Relaxed structures: CdZn2Te3

One point defect at a time was put into CdZn2Te3: Cd-on-Zn antisite (site 1 of 2); Zn vacancy (site 2 of 2); Te vacancy (next to 2 Cd and 2 Zn). The perfect cell has 24 atoms. Its lattice was held, and the atoms relaxed.

CdZn2Te3 (C2221), relaxed in r2SCAN+rVV10:
{"group": "C222_1", "cell": {"a": 6.244, "b": 18.613, "c": 6.223}, "sites": [["Cd", "4b", 0, 0.0862, 0.75], ["Te", "4a", 0.2287, 0.5, 0.5], ["Te", "8c", 0.2396, 0.329, 0.9844], ["Zn", "4b", 0, 0.2518, 0.25], ["Zn", "4b", 0, 0.4154, 0.75]]}

A neutral Cd-on-Zn antisite (site 1 of 2) in CdZn2Te3 (C2221), 24-atom cell, relaxed in r2SCAN:
24
Lattice="6.279 0 6.258 -6.279 0 6.258 3.1395 -9.3617 0" pbc="T T T"
Zn 3.109 -4.608 1.564
Cd -0.031 -1.587 1.574
Te 1.426 -9.347 3.139
Te 4.708 -6.063 3.097
Te 1.616 -3.155 3.214
Cd 3.145 -7.755 4.693
Zn -0.003 -4.678 4.661
Zn 6.281 -4.684 4.725
Zn -3.135 -1.625 4.651
Zn 3.136 -1.614 4.734
Te -1.636 -3.201 6.155
Te 4.648 -3.2 6.198
Te -4.641 -0.093 6.165
Te 4.844 -9.359 6.261
Te 1.56 -6.078 6.278
Te 7.782 -6.154 6.361
Cd 0 -7.799 7.827
Zn 6.279 -7.776 7.823
Zn 3.169 -4.665 7.822
Cd 0.033 -1.652 7.811
Te 4.782 -6.167 9.295
Te 1.651 -3.246 9.466
Te -1.625 -0.107 9.467
Cd 3.134 -7.726 10.953

A neutral Cd-on-Zn antisite (site 1 of 2) in CdZn2Te3 (C2221), 24-atom cell, relaxed in PBEsol:
24
Lattice="6.2212 0 6.2031 -6.2212 0 6.2031 3.1106 -9.2815 0" pbc="T T T"
Zn 3.08 -4.568 1.549
Cd -0.03 -1.574 1.561
Te 1.417 -9.267 3.111
Te 4.665 -6.014 3.069
Te 1.6 -3.129 3.185
Zn -0.004 -4.64 4.621
Zn -3.104 -1.608 4.611
Cd 3.116 -7.688 4.652
Zn 6.224 -4.646 4.683
Zn 3.106 -1.598 4.692
Te -1.619 -3.172 6.103
Te 4.607 -3.172 6.143
Te -4.601 -0.09 6.112
Te 4.795 -9.279 6.206
Te 1.546 -6.029 6.224
Te 7.712 -6.102 6.304
Cd 0.033 -1.636 7.742
Cd 0 -7.734 7.758
Zn 6.221 -7.712 7.753
Zn 3.139 -4.625 7.755
Te 4.736 -6.116 9.214
Te 1.634 -3.216 9.383
Te -1.607 -0.104 9.383
Cd 3.105 -7.659 10.857

A neutral Cd-on-Zn antisite (site 1 of 2) in CdZn2Te3 (C2221), 24-atom cell, relaxed in r2SCAN+rVV10:
24
Lattice="6.244 0 6.2226 -6.244 0 6.2226 3.122 -9.3064 0" pbc="T T T"
Zn 3.091 -4.575 1.555
Cd -0.032 -1.577 1.567
Te 1.418 -9.29 3.122
Te 4.682 -6.025 3.077
Te 1.606 -3.135 3.199
Zn -0.004 -4.654 4.634
Zn -3.116 -1.615 4.623
Cd 3.128 -7.708 4.667
Zn 6.246 -4.659 4.699
Zn 3.118 -1.605 4.709
Te -1.627 -3.183 6.118
Te -4.617 -0.093 6.127
Te 4.817 -9.303 6.225
Te 1.551 -6.043 6.244
Te 4.623 -3.182 6.162
Te 7.739 -6.116 6.329
Cd -0.001 -7.757 7.784
Zn 6.244 -7.731 7.778
Zn 3.151 -4.637 7.778
Cd 0.035 -1.645 7.765
Te 4.755 -6.131 9.24
Te 1.642 -3.23 9.414
Te -1.613 -0.108 9.415
Cd 3.116 -7.675 10.891

A neutral Zn vacancy (site 2 of 2) in CdZn2Te3 (C2221), 24-atom cell, relaxed in r2SCAN:
23
Lattice="6.279 0 6.258 -6.279 0 6.258 3.1395 -9.3617 0" pbc="T T T"
Cd -0.046 -1.669 1.509
Zn 3.132 -4.715 1.562
Te 4.814 -6.09 3.053
Te -1.688 0 3.117
Te 1.634 -3.195 3.213
Cd 3.186 -7.712 4.657
Zn -0.001 -4.709 4.693
Zn -3.161 -1.619 4.654
Zn 3.166 -1.621 4.753
Te 4.689 -3.293 6.09
Te -1.631 -3.195 6.177
Te -4.581 -0.012 6.247
Te 4.846 -9.352 6.278
Te 1.513 -6.164 6.35
Te 7.732 -6.078 6.313
Zn -0.043 -7.75 7.848
Zn 6.325 -7.727 7.806
Zn 3.145 -4.569 7.816
Cd 0.039 -1.645 7.881
Te 4.76 -6.158 9.293
Te -1.715 -0.001 9.396
Te 1.604 -3.282 9.533
Cd 3.096 -7.708 11.001

A neutral Zn vacancy (site 2 of 2) in CdZn2Te3 (C2221), 24-atom cell, relaxed in PBEsol:
23
Lattice="6.2212 0 6.2031 -6.2212 0 6.2031 3.1106 -9.2815 0" pbc="T T T"
Zn 3.103 -4.705 1.548
Cd -0.054 -1.666 1.489
Te 1.44 -9.278 3.078
Te 4.807 -5.996 3.073
Te 1.622 -3.173 3.177
Cd 3.164 -7.648 4.604
Zn -3.14 -1.6 4.607
Zn -0.001 -4.669 4.654
Zn 3.149 -1.619 4.714
Te 4.68 -3.305 6.007
Te -1.62 -3.166 6.13
Te 7.62 -5.981 6.214
Te -4.549 -0.004 6.2
Te 1.692 0.001 6.221
Te 1.506 -6.114 6.296
Zn 6.269 -7.65 7.722
Zn 3.116 -4.515 7.748
Zn -0.05 -7.675 7.794
Cd 0.047 -1.639 7.82
Te 4.71 -6.107 9.213
Te -1.693 -0.002 9.315
Te 1.562 -3.284 9.481
Cd 3.056 -7.633 10.915

A neutral Zn vacancy (site 2 of 2) in CdZn2Te3 (C2221), 24-atom cell, relaxed in r2SCAN+rVV10:
23
Lattice="6.244 0 6.2226 -6.244 0 6.2226 3.122 -9.3064 0" pbc="T T T"
Cd -0.052 -1.669 1.493
Zn 3.114 -4.7 1.553
Te 1.443 -9.305 3.091
Te 4.81 -6.027 3.06
Te 1.626 -3.179 3.193
Cd 3.176 -7.666 4.623
Zn -3.148 -1.605 4.625
Zn -0.001 -4.684 4.668
Zn 3.155 -1.619 4.727
Te 4.681 -3.301 6.034
Te -1.623 -3.174 6.143
Te 4.821 -9.305 6.244
Te -4.559 -0.005 6.217
Te 1.508 -6.13 6.316
Te 7.662 -6.012 6.254
Zn -0.046 -7.698 7.813
Zn 6.291 -7.675 7.752
Zn 3.128 -4.531 7.772
Cd 0.044 -1.644 7.845
Te 4.731 -6.123 9.239
Te -1.704 -0.002 9.344
Te 1.581 -3.284 9.503
Cd 3.071 -7.654 10.946

A neutral Te vacancy (next to 2 Cd and 2 Zn) in CdZn2Te3 (C2221), 24-atom cell, relaxed in r2SCAN:
23
Lattice="6.279 0 6.258 -6.279 0 6.258 3.1395 -9.3617 0" pbc="T T T"
Cd 0.024 -1.52 1.598
Te 4.804 -6.156 3.049
Te 1.406 -9.353 3.134
Te 1.647 -3.253 3.153
Cd 3.184 -7.84 4.661
Zn -0.033 -4.633 4.753
Zn -3.068 -1.663 4.767
Zn 2.85 -1.956 5.065
Te 7.961 -6.342 6.145
Te -1.465 -9.356 6.171
Te 4.761 -3.273 6.21
Te 1.618 -6.108 6.312
Te 1.702 -0.014 6.335
Te -1.479 -3.018 6.373
Zn -0.28 -7.454 7.42
Zn -3.071 -4.706 7.674
Zn 6.351 -7.665 7.775
Zn 3.208 -4.638 7.943
Cd -0.242 -1.014 8.424
Te 4.783 -6.203 9.374
Te 1.641 -3.11 9.461
Cd 2.901 -8.323 10.342
Zn 0.171 -4.743 10.924

A neutral Te vacancy (next to 2 Cd and 2 Zn) in CdZn2Te3 (C2221), 24-atom cell, relaxed in PBEsol:
23
Lattice="6.2212 0 6.2031 -6.2212 0 6.2031 3.1106 -9.2815 0" pbc="T T T"
Cd 0.026 -1.503 1.582
Te 4.757 -6.104 3.029
Te 1.391 -9.273 3.107
Te 1.627 -3.232 3.116
Cd 3.157 -7.776 4.623
Zn -0.032 -4.591 4.72
Zn -3.04 -1.649 4.728
Zn 2.837 -1.928 5.004
Te -1.467 -9.271 6.098
Te 7.898 -6.302 6.077
Te 4.727 -3.247 6.158
Te 1.614 -6.053 6.254
Te -1.458 -2.98 6.332
Te 1.672 -0.02 6.297
Zn -0.262 -7.405 7.367
Zn -3.042 -4.672 7.604
Zn 6.29 -7.597 7.705
Zn 3.178 -4.592 7.872
Cd -0.247 -1.011 8.347
Te 4.732 -6.153 9.302
Te 1.617 -3.072 9.371
Cd 2.868 -8.244 10.25
Zn 0.169 -4.704 10.829

A neutral Te vacancy (next to 2 Cd and 2 Zn) in CdZn2Te3 (C2221), 24-atom cell, relaxed in r2SCAN+rVV10:
23
Lattice="6.244 0 6.2226 -6.244 0 6.2226 3.122 -9.3064 0" pbc="T T T"
Cd 0.034 -1.506 1.589
Te 4.79 -6.128 3.035
Te 1.398 -9.297 3.116
Te 1.648 -3.239 3.13
Cd 3.174 -7.798 4.637
Zn -0.025 -4.608 4.73
Zn -3.057 -1.652 4.736
Zn 2.855 -1.928 5.021
Te -1.465 -9.291 6.119
Te 7.919 -6.312 6.111
Te 4.748 -3.251 6.171
Te 1.624 -6.071 6.28
Te -1.468 -2.995 6.338
Te 1.685 -0.025 6.315
Zn -0.249 -7.433 7.392
Zn -3.043 -4.688 7.63
Zn 6.305 -7.617 7.737
Zn 3.196 -4.599 7.898
Cd -0.292 -1.011 8.372
Te 4.744 -6.168 9.336
Te 1.621 -3.078 9.394
Cd 2.834 -8.269 10.284
Zn 0.178 -4.713 10.859
